Relaxed structures: Ni

In pure Ni, a fraction x of the Ni atoms was replaced by Al. Every composition used one cell of 4 atoms, and the atoms and the lattice relaxed.

AlNi (P4/mmm), relaxed in PBE (VASP) (doubtful):
{"group": "P4/mmm", "cell": {"a": 2.886, "c": 2.908}, "sites": [["Al", "1a", 0, 0, 0], ["Ni", "1d", 0.5, 0.5, 0.5]]}
